Relaxed structures: Ta2MoSe4Te2

A uniaxial stress strained Ta2MoSe4Te2 along [11-20]. Positive strain is tensile. Indices refer to the conventional cell of the ordered crystal (P3m1). The atoms and the rest of the lattice relaxed, so that the only stress is the imposed one.

Ta2MoSe4Te2 (P3m1), relaxed in rVV10:
{"group": "P3m1", "cell": {"a": 3.523, "c": 20.696}, "sites": [["Mo", "1a", 0, 0, 0.6454], ["Se", "1a", 0, 0, 0.2341], ["Se", "1a", 0, 0, 0.3969], ["Se", "1b", "1/3", "2/3", 0.082], ["Se", "1b", "1/3", "2/3", 0.9192], ["Ta", "1a", 0, 0, 0.0006], ["Ta", "1b", "1/3", "2/3", 0.3154], ["Te", "1b", "1/3", "2/3", 0.5557], ["Te", "1b", "1/3", "2/3", 0.7351]]}

Ta2MoSe4Te2 (P3m1), -1.2% uniaxial strain along [11-20], relaxed in rVV10:
{"group": "Cm", "cell": {"a": 6.124, "b": 3.48, "c": 20.716, "beta": 90.45}, "sites": [["Mo", "2a", 0.4945, 0.5, 0.3546], ["Se", "2a", 0.0004, 0, 0.7658], ["Se", "2a", 0.1708, 0.5, 0.918], ["Se", "2a", 0.1753, 0.5, 0.0811], ["Se", "2a", 0.4962, 0.5, 0.6027], ["Ta", "2a", 0.0053, 0, 0.9995], ["Ta", "2a", 0.166, 0.5, 0.6843], ["Te", "2a", 0.1601, 0.5, 0.2648], ["Te", "2a", 0.1647, 0.5, 0.4447]]}

Ta2MoSe4Te2 (P3m1), -2.4% uniaxial strain along [11-20], relaxed in rVV10:
{"group": "Cm", "cell": {"a": 6.146, "b": 3.438, "c": 20.757, "beta": 90.07}, "sites": [["Mo", "2a", 0.4984, 0.5, 0.3546], ["Se", "2a", 0.1689, 0.5, 0.9177], ["Se", "2a", 0.1696, 0.5, 0.081], ["Se", "2a", 0.497, 0.5, 0.603], ["Se", "2a", 0.4976, 0.5, 0.7662], ["Ta", "2a", 0.0005, 0, 0.9993], ["Ta", "2a", 0.166, 0.5, 0.6846], ["Te", "2a", 0.1673, 0.5, 0.2645], ["Te", "2a", 0.1681, 0.5, 0.4447]]}

Ta2MoSe4Te2 (P3m1), -2.4% uniaxial strain along [11-20], relaxed in r2SCAN+rVV10:
{"group": "Cm", "cell": {"a": 6.06, "b": 3.391, "c": 20.763, "beta": 90.06}, "sites": [["Mo", "2a", 0.5, 0.5, 0.6439], ["Se", "2a", 0.1681, 0.5, 0.9217], ["Se", "2a", 0.1687, 0.5, 0.0819], ["Se", "2a", 0.4963, 0.5, 0.2356], ["Se", "2a", 0.4969, 0.5, 0.3958], ["Ta", "2a", 0.1651, 0.5, 0.3157], ["Ta", "2a", 0.4999, 0.5, 0.0019], ["Te", "2a", 0.1688, 0.5, 0.5555], ["Te", "2a", 0.1695, 0.5, 0.7323]]}

Ta2MoSe4Te2 (P3m1), -3.6% uniaxial strain along [11-20], relaxed in rVV10:
{"group": "Cm", "cell": {"a": 6.171, "b": 3.396, "c": 20.78, "beta": 90.54}, "sites": [["Mo", "2a", 0.0049, 0, 0.6454], ["Se", "2a", 0.1631, 0.5, 0.919], ["Se", "2a", 0.1681, 0.5, 0.0825], ["Se", "2a", 0.4911, 0.5, 0.2337], ["Se", "2a", 0.4958, 0.5, 0.3971], ["Ta", "2a", 0.1632, 0.5, 0.3153], ["Ta", "2a", 0.4959, 0.5, 0.0008], ["Te", "2a", 0.1727, 0.5, 0.555], ["Te", "2a", 0.1784, 0.5, 0.7356]]}

Ta2MoSe4Te2 (P3m1), -3.6% uniaxial strain along [11-20], relaxed in r2SCAN+rVV10:
{"group": "Cm", "cell": {"a": 6.078, "b": 3.349, "c": 20.776, "beta": 90.41}, "sites": [["Mo", "2a", 0.0055, 0, 0.644], ["Se", "2a", 0.1624, 0.5, 0.9216], ["Se", "2a", 0.1664, 0.5, 0.0822], ["Se", "2a", 0.4924, 0.5, 0.2353], ["Se", "2a", 0.4963, 0.5, 0.3958], ["Ta", "2a", 0.1638, 0.5, 0.3155], ["Ta", "2a", 0.495, 0.5, 0.002], ["Te", "2a", 0.1735, 0.5, 0.5552], ["Te", "2a", 0.1779, 0.5, 0.7328]]}

Ta2MoSe4Te2 (P3m1), -3.6% uniaxial strain along [11-20], other dimensions held, relaxed in rVV10:
{"group": "Cm", "cell": {"a": 6.101, "b": 3.396, "c": 20.694, "beta": 90.0}, "sites": [["Mo", "2a", 0.4999, 0.5, 0.3544], ["Se", "2a", 0.1692, 0.5, 0.0818], ["Se", "2a", 0.1692, 0.5, 0.9172], ["Se", "2a", 0.4955, 0.5, 0.7669], ["Se", "2a", 0.4956, 0.5, 0.6023], ["Ta", "2a", 0.0001, 0, 0.9994], ["Ta", "2a", 0.1646, 0.5, 0.6847], ["Te", "2a", 0.1696, 0.5, 0.4455], ["Te", "2a", 0.1697, 0.5, 0.2634]]}

Ta2MoSe4Te2 (P3m1), -3.6% uniaxial strain along [11-20], other dimensions held, relaxed in r2SCAN+rVV10:
{"group": "Cm", "cell": {"a": 6.018, "b": 3.349, "c": 20.716, "beta": 90.0}, "sites": [["Mo", "2a", 0.5, 0.5, 0.3558], ["Se", "2a", 0.1692, 0.5, 0.079], ["Se", "2a", 0.1692, 0.5, 0.9176], ["Se", "2a", 0.4954, 0.5, 0.7651], ["Se", "2a", 0.4956, 0.5, 0.6037], ["Ta", "2a", 0.0003, 0, 0.9982], ["Ta", "2a", 0.1644, 0.5, 0.6844], ["Te", "2a", 0.1696, 0.5, 0.4452], ["Te", "2a", 0.1696, 0.5, 0.2666]]}
